Relaxed structures: BaPbZr2O6

Hydrostatic pressure was applied to BaPbZr2O6. The atoms and the lattice relaxed at each pressure.

BaPbZr2O6 (Amm2), relaxed in r2SCAN (VASP) (doubtful):
{"group": "Amm2", "cell": {"a": 8.362, "b": 5.914, "c": 5.981}, "sites": [["Ba", "2a", 0, 0, 0.0026], ["O", "2a", 0, 0, 0.4886], ["O", "2b", 0.5, 0, 0.4608], ["O", "8f", 0.249, 0.2406, 0.2295], ["Pb", "2b", 0.5, 0, 0.0668], ["Zr", "4c", 0.2505, 0, 0.5027]]}

BaPbZr2O6 (Amm2), at 3 GPa, relaxed in r2SCAN (VASP) (doubtful):
{"group": "Amm2", "cell": {"a": 8.312, "b": 5.88, "c": 5.937}, "sites": [["Ba", "2a", 0, 0, 0.0016], ["O", "2a", 0, 0, 0.4892], ["O", "2b", 0.5, 0, 0.4611], ["O", "8f", 0.2493, 0.2404, 0.2306], ["Pb", "2b", 0.5, 0, 0.0625], ["Zr", "4c", 0.2507, 0, 0.5027]]}

BaPbZr2O6 (Amm2), at 3 GPa, relaxed in PBEsol (Quantum ESPRESSO):
{"group": "Amm2", "cell": {"a": 8.266, "b": 5.849, "c": 5.91}, "sites": [["Ba", "2a", 0, 0, 0.0025], ["O", "2a", 0, 0, 0.4884], ["O", "2b", 0.5, 0, 0.4612], ["O", "8f", 0.249, 0.2397, 0.2303], ["Pb", "2b", 0.5, 0, 0.0623], ["Zr", "4c", 0.2508, 0, 0.5033]]}

BaPbZr2O6 (Amm2), at 6 GPa, relaxed in r2SCAN (VASP) (doubtful):
{"group": "Amm2", "cell": {"a": 8.264, "b": 5.85, "c": 5.897}, "sites": [["Ba", "2a", 0, 0, 0.0011], ["O", "2a", 0, 0, 0.4896], ["O", "2b", 0.5, 0, 0.4611], ["O", "8f", 0.2495, 0.2401, 0.2315], ["Pb", "2b", 0.5, 0, 0.0586], ["Zr", "4c", 0.251, 0, 0.5029]]}

BaPbZr2O6 (Amm2), at 6 GPa, relaxed in PBEsol (Quantum ESPRESSO):
{"group": "Amm2", "cell": {"a": 8.219, "b": 5.82, "c": 5.869}, "sites": [["Ba", "2a", 0, 0, 0.0019], ["O", "2a", 0, 0, 0.4887], ["O", "2b", 0.5, 0, 0.461], ["O", "8f", 0.2492, 0.2394, 0.2313], ["Pb", "2b", 0.5, 0, 0.0582], ["Zr", "4c", 0.2511, 0, 0.5037]]}

BaPbZr2O6 (Amm2), at 9 GPa, relaxed in r2SCAN (VASP) (doubtful):
{"group": "Amm2", "cell": {"a": 8.22, "b": 5.822, "c": 5.861}, "sites": [["Ba", "2a", 0, 0, 0.0007], ["O", "2a", 0, 0, 0.4897], ["O", "2b", 0.5, 0, 0.4611], ["O", "8f", 0.2496, 0.2399, 0.2322], ["Pb", "2b", 0.5, 0, 0.0552], ["Zr", "4c", 0.2512, 0, 0.5033]]}

BaPbZr2O6 (Amm2), at 9 GPa, relaxed in PBEsol (Quantum ESPRESSO):
{"group": "Amm2", "cell": {"a": 8.173, "b": 5.792, "c": 5.832}, "sites": [["Ba", "2a", 0, 0, 0.0016], ["O", "2a", 0, 0, 0.4888], ["O", "2b", 0.5, 0, 0.4607], ["O", "8f", 0.2494, 0.2391, 0.232], ["Pb", "2b", 0.5, 0, 0.0545], ["Zr", "4c", 0.2513, 0, 0.5042]]}

BaPbZr2O6 (Amm2), at 12 GPa, relaxed in r2SCAN (VASP) (doubtful):
{"group": "Amm2", "cell": {"a": 8.178, "b": 5.796, "c": 5.827}, "sites": [["Ba", "2a", 0, 0, 0.0006], ["O", "2a", 0, 0, 0.4898], ["O", "2b", 0.5, 0, 0.4609], ["O", "8f", 0.2498, 0.2396, 0.2328], ["Pb", "2b", 0.5, 0, 0.052], ["Zr", "4c", 0.2514, 0, 0.5038]]}

BaPbZr2O6 (Amm2), at 12 GPa, relaxed in PBEsol (Quantum ESPRESSO):
{"group": "Amm2", "cell": {"a": 8.131, "b": 5.767, "c": 5.799}, "sites": [["Ba", "2a", 0, 0, 0.0015], ["O", "2a", 0, 0, 0.4887], ["O", "2b", 0.5, 0, 0.4601], ["O", "8f", 0.2496, 0.2388, 0.2327], ["Pb", "2b", 0.5, 0, 0.0513], ["Zr", "4c", 0.2515, 0, 0.505]]}
